Relaxed structures: BaWO4

In BaWO4, one W atom in 8 was replaced by Cd or In. All runs used one cell of 48 atoms, in which the atoms and the lattice relaxed.

Cd substituting for W in BaWO4 (I41/a), 1 in 8, spin-polarized, relaxed in r2SCAN:
{"group": "I-4", "cell": {"a": 8.026, "c": 25.631}, "sites": [["Ba", "4e", 0, 0, 0.2467], ["Ba", "4f", 0, 0.5, 0], ["Ba", "8g", 0.2388, 0.7451, 0.6225], ["Cd", "2c", 0, 0.5, 0.25], ["O", "8g", 0.0482, 0.8219, 0.5387], ["O", "8g", 0.0533, 0.8233, 0.0388], ["O", "8g", 0.058, 0.2839, 0.2956], ["O", "8g", 0.0582, 0.3254, 0.7891], ["O", "8g", 0.064, 0.2045, 0.1614], ["O", "8g", 0.0673, 0.6974, 0.4162], ["O", "8g", 0.0787, 0.697, 0.9142], ["O", "8g", 0.0861, 0.192, 0.6651], ["W", "2a", 0, 0, 0], ["W", "2b", 0, 0, 0.5], ["W", "2d", 0, 0.5, 0.75], ["W", "8g", 0.2434, 0.2561, 0.1236]]}

Cd substituting for W in BaWO4 (I41/a), 1 in 8, spin-polarized, relaxed in PBEsol (doubtful: this method may have relaxed the cell to another structure than the given one):
{"group": "I-4", "cell": {"a": 7.891, "c": 25.259}, "sites": [["Ba", "4e", 0, 0, 0.2521], ["Ba", "4f", 0, 0.5, 0.5041], ["Ba", "8g", 0.2292, 0.2435, 0.3742], ["Cd", "2a", 0, 0, 0], ["O", "8g", 0.0154, 0.2103, 0.0581], ["O", "8g", 0.035, 0.7043, 0.913], ["O", "8g", 0.0482, 0.3182, 0.2891], ["O", "8g", 0.0563, 0.8206, 0.5393], ["O", "8g", 0.0608, 0.1904, 0.1663], ["O", "8g", 0.0722, 0.3246, 0.7886], ["O", "8g", 0.0776, 0.6942, 0.4219], ["O", "8g", 0.0997, 0.1996, 0.6544], ["W", "2b", 0, 0, 0.5], ["W", "2c", 0, 0.5, 0.25], ["W", "2d", 0, 0.5, 0.75], ["W", "8g", 0.2203, 0.2264, 0.1175]]}

In substituting for W in BaWO4 (I41/a), 1 in 8, spin-polarized, relaxed in r2SCAN:
{"group": "I-4", "cell": {"a": 8.031, "c": 25.418}, "sites": [["Ba", "4e", 0, 0, 0.248], ["Ba", "4f", 0, 0.5, 0.5002], ["Ba", "8g", 0.2435, 0.7469, 0.6235], ["In", "2c", 0, 0.5, 0.25], ["O", "8g", 0.0483, 0.822, 0.5391], ["O", "8g", 0.0521, 0.8229, 0.0391], ["O", "8g", 0.054, 0.3241, 0.7894], ["O", "8g", 0.0601, 0.2924, 0.2928], ["O", "8g", 0.0681, 0.6995, 0.4158], ["O", "8g", 0.0689, 0.208, 0.1633], ["O", "8g", 0.077, 0.6997, 0.9142], ["O", "8g", 0.078, 0.1948, 0.6643], ["W", "2a", 0, 0, 0], ["W", "2b", 0, 0, 0.5], ["W", "2d", 0, 0.5, 0.75], ["W", "8g", 0.2445, 0.7472, 0.3759]]}

In substituting for W in BaWO4 (I41/a), 1 in 8, spin-polarized, relaxed in PBEsol:
{"group": "I-4", "cell": {"a": 7.955, "c": 25.015}, "sites": [["Ba", "4e", 0, 0, 0.2491], ["Ba", "4f", 0, 0.5, 0.5013], ["Ba", "8g", 0.2456, 0.7511, 0.6246], ["In", "2c", 0, 0.5, 0.25], ["O", "8g", 0.0293, 0.2931, 0.2983], ["O", "8g", 0.0487, 0.8199, 0.5398], ["O", "8g", 0.053, 0.3213, 0.7899], ["O", "8g", 0.0539, 0.8207, 0.0396], ["O", "8g", 0.0622, 0.2079, 0.165], ["O", "8g", 0.0676, 0.6997, 0.4167], ["O", "8g", 0.0731, 0.1982, 0.6658], ["O", "8g", 0.0777, 0.7042, 0.913], ["W", "2a", 0, 0, 0], ["W", "2b", 0, 0, 0.5], ["W", "2d", 0, 0.5, 0.75], ["W", "8g", 0.2418, 0.7445, 0.374]]}
